Relaxed structures: AsTe

In AsTe, a fraction x of the Te atoms was replaced by Se. Every composition used one cell of 16 atoms with 8 of these sites, and the atoms and the lattice relaxed.

AsTe (Fm-3m), relaxed in optB88-vdW (VASP):
{"group": "Fm-3m", "cell": {"a": 5.966}, "sites": [["As", "4a", 0, 0, 0], ["Te", "4b", 0, 0, 0.5]]}

AsTe (Fm-3m), relaxed in HISS (our DFT code):
{"group": "Fm-3m", "cell": {"a": 5.843}, "sites": [["As", "4a", 0, 0, 0], ["Te", "4b", 0, 0, 0.5]]}

AsSe (Fm-3m), relaxed in r2SCAN (our DFT code):
{"group": "Fm-3m", "cell": {"a": 5.552}, "sites": [["As", "4a", 0, 0, 0], ["Se", "4b", 0, 0, 0.5]]}

AsSe (Fm-3m), relaxed in PBEsol (our DFT code):
{"group": "Fm-3m", "cell": {"a": 5.503}, "sites": [["As", "4a", 0, 0, 0], ["Se", "4b", 0, 0, 0.5]]}

AsSe (Fm-3m), relaxed in optB88-vdW (VASP):
{"group": "Fm-3m", "cell": {"a": 5.626}, "sites": [["As", "4a", 0, 0, 0], ["Se", "4b", 0, 0, 0.5]]}

AsSe (Fm-3m), relaxed in HISS (our DFT code):
{"group": "Fm-3m", "cell": {"a": 5.499}, "sites": [["As", "4a", 0, 0, 0], ["Se", "4b", 0, 0, 0.5]]}

AsSe (Fm-3m), relaxed in HSE06 (our DFT code):
{"group": "Fm-3m", "cell": {"a": 5.517}, "sites": [["As", "4a", 0, 0, 0], ["Se", "4b", 0, 0, 0.5]]}
